Relaxed structures: Cs2AgCl

One point defect at a time was put into Cs2AgCl: Cl vacancy; Cs vacancy (7-fold site). The perfect cell has 40 atoms. Its lattice was held, and the atoms relaxed.

Cs2AgCl (Cmcm), relaxed in r2SCAN:
{"group": "Cmcm", "cell": {"a": 5.11, "b": 28.175, "c": 4.957}, "sites": [["Ag", "4c", 0, 0.4754, 0.75], ["Cl", "4c", 0, 0.1918, 0.75], ["Cs", "4c", 0, 0.069, 0.75], ["Cs", "4c", 0, 0.3141, 0.75]]}

Cs2AgCl (Cmcm), relaxed in PBEsol:
{"group": "Cmcm", "cell": {"a": 4.981, "b": 27.861, "c": 4.878}, "sites": [["Ag", "4c", 0, 0.4756, 0.25], ["Cl", "4c", 0, 0.1917, 0.25], ["Cs", "4c", 0, 0.0689, 0.25], ["Cs", "4c", 0, 0.3139, 0.25]]}

A neutral Cl vacancy in Cs2AgCl (Cmcm), 40-atom cell, spin-polarized, relaxed in r2SCAN:
39
Lattice="-5.1097 0 -9.9146 10.2193 0 -4.9573 2.5548 -14.0876 4.9573" pbc="T T T"
Cs -0.012 -1.947 -11.154
Cs 5.115 -1.942 -11.157
Cl 5.11 -5.403 -11.144
Cl 2.523 -8.677 -8.694
Cl 7.697 -8.677 -8.657
Cs -2.561 -5.22 -8.665
Cs 2.545 -5.222 -8.684
Cs 7.675 -5.222 -8.667
Ag -2.549 -0.689 -8.676
Ag 2.557 -0.702 -8.677
Ag 7.662 -0.702 -8.673
Cs 7.667 -12.151 -8.649
Cs 5.043 -8.847 -6.273
Ag 0 -13.385 -6.197
Ag 5.094 -13.412 -6.206
Cs 0 -8.853 -6.197
Cl 0 -5.406 -6.197
Cl 5.11 -5.403 -6.206
Cs 0 -1.946 -6.197
Cs 5.104 -1.942 -6.194
Cl 2.573 -8.672 -3.751
Cs 7.664 -12.185 -3.718
Cs 2.57 -12.143 -3.732
Cs 2.561 -5.22 -3.728
Cs 7.664 -5.209 -3.718
Ag 2.549 -0.689 -3.717
Ag 7.664 -0.723 -3.718
Cs 0.08 -8.851 -1.303
Ag 0.02 -13.396 -1.239
Ag 5.09 -13.396 -1.24
Ag 10.235 -13.412 -1.23
Cs 5.03 -8.851 -1.175
Cs 10.286 -8.847 -1.163
Cl 0.01 -5.407 -1.237
Cl 5.1 -5.407 -1.241
Cs 0.012 -1.947 -1.239
Cs 7.661 -12.151 1.213
Cs 2.54 -12.143 1.253
Cl 2.537 -8.672 1.273

A neutral Cl vacancy in Cs2AgCl (Cmcm), 40-atom cell, spin-polarized, relaxed in PBEsol:
39
Lattice="-4.9812 0 -9.7564 9.9624 0 -4.8782 2.4906 -13.9307 4.8782" pbc="T T T"
Cl 4.975 -5.348 -10.975
Cs -0.019 -1.924 -10.971
Cs 4.992 -1.913 -10.978
Cl 2.463 -8.58 -8.564
Cs 7.471 -12.028 -8.506
Cl 7.499 -8.58 -8.509
Cs -2.495 -5.165 -8.53
Cs 2.483 -5.166 -8.545
Cs 7.479 -5.166 -8.529
Ag -2.485 -0.67 -8.536
Ag 2.496 -0.688 -8.539
Ag 7.466 -0.688 -8.535
Cs 4.909 -8.742 -6.174
Ag 4.96 -13.282 -6.11
Ag 0 -13.244 -6.098
Cs 0 -8.752 -6.098
Cl 0 -5.35 -6.098
Cl 4.987 -5.348 -6.098
Cs 0 -1.921 -6.098
Cs 4.97 -1.913 -6.096
Cs 7.472 -12.068 -3.659
Cs 2.508 -12.016 -3.674
Cl 2.513 -8.572 -3.688
Cs 2.495 -5.165 -3.665
Cs 7.472 -5.06 -3.659
Ag 2.485 -0.67 -3.66
Ag 7.472 -0.726 -3.659
Cs 0.082 -8.751 -1.286
Ag 0.023 -13.252 -1.218
Ag 4.958 -13.252 -1.222
Ag 9.984 -13.282 -1.207
Cs 4.899 -8.751 -1.153
Cl 0 -5.357 -1.21
Cl 4.981 -5.357 -1.229
Cs 0.019 -1.924 -1.225
Cs 10.035 -8.742 -1.143
Cs 2.473 -12.016 1.235
Cs 7.473 -12.028 1.189
Cl 2.468 -8.572 1.249

A neutral Cs vacancy (7-fold site) in Cs2AgCl (Cmcm), 40-atom cell, relaxed in r2SCAN:
39
Lattice="-5.1097 0 -9.9146 10.2193 0 -4.9573 2.5548 -14.0876 4.9573" pbc="T T T"
Cl 5.116 -5.345 -11.144
Cs -0.035 -1.996 -11.132
Cs 5.116 -1.854 -11.042
Cl 2.582 -8.726 -8.65
Cl 7.637 -8.726 -8.7
Cs -2.567 -5.286 -8.675
Cs 2.555 -5.291 -8.682
Cs 7.664 -5.291 -8.669
Ag 2.517 -0.666 -8.663
Ag 7.702 -0.666 -8.688
Ag -2.577 -0.64 -8.652
Cs 7.651 -12.143 -8.502
Cs 5.103 -1.854 -6.308
Ag 0 -13.457 -6.197
Ag 4.982 -13.479 -6.196
Cs 0 -8.85 -6.197
Cl 0 -5.403 -6.197
Cl 5.103 -5.345 -6.207
Cs 0 -1.955 -6.197
Cs 5.17 -8.855 -6.122
Cs 2.57 -12.115 -3.733
Cl 2.531 -8.7 -3.709
Cl 7.664 -8.508 -3.718
Cs 2.567 -5.286 -3.718
Cs 7.664 -5.153 -3.718
Ag 2.577 -0.64 -3.742
Ag 7.664 -0.64 -3.718
Ag 5.038 -13.376 -1.25
Cs 5.177 -8.916 -1.313
Cs 10.159 -8.855 -1.314
Cs 0.035 -1.996 -1.261
Ag 10.347 -13.479 -1.24
Ag 0.072 -13.376 -1.228
Cs -0.068 -8.916 -1.166
Cl 0.008 -5.431 -1.249
Cl 5.102 -5.431 -1.23
Cs 7.678 -12.143 1.066
Cl 2.579 -8.7 1.231
Cs 2.54 -12.115 1.254

A neutral Cs vacancy (7-fold site) in Cs2AgCl (Cmcm), 40-atom cell, relaxed in PBEsol:
39
Lattice="-4.9812 0 -9.7564 9.9624 0 -4.8782 2.4906 -13.9307 4.8782" pbc="T T T"
Cl 4.987 -5.288 -10.963
Cs -0.039 -1.974 -10.941
Cs 4.987 -1.836 -10.874
Cl 7.447 -8.635 -8.554
Ag 7.503 -0.639 -8.555
Cl 2.515 -8.635 -8.519
Cs -2.506 -5.231 -8.538
Cs 2.491 -5.243 -8.542
Cs 7.471 -5.243 -8.531
Ag -2.52 -0.632 -8.52
Ag 2.46 -0.639 -8.518
Cs 7.452 -12.017 -8.365
Cs 4.976 -1.836 -6.2
Ag 0 -13.303 -6.098
Ag 4.833 -13.344 -6.103
Cs 0 -8.743 -6.098
Cl 0 -5.34 -6.098
Cl 4.975 -5.288 -6.11
Cs 0 -1.928 -6.098
Cs 5.035 -8.743 -6.029
Cs 2.502 -11.976 -3.673
Cl 2.471 -8.599 -3.652
Cl 7.472 -8.404 -3.659
Cs 2.506 -5.231 -3.657
Cs 7.472 -5.096 -3.659
Ag 7.472 -0.655 -3.659
Ag 2.52 -0.632 -3.676
Cs 5.042 -8.806 -1.288
Cs 9.908 -8.743 -1.289
Cs 0.039 -1.974 -1.254
Ag 10.11 -13.344 -1.215
Ag 0.086 -13.233 -1.221
Ag 4.895 -13.233 -1.218
Cs -0.06 -8.806 -1.151
Cl 0.006 -5.37 -1.232
Cl 4.975 -5.37 -1.207
Cs 7.491 -12.017 1.047
Cs 2.479 -11.976 1.234
Cl 2.511 -8.599 1.213
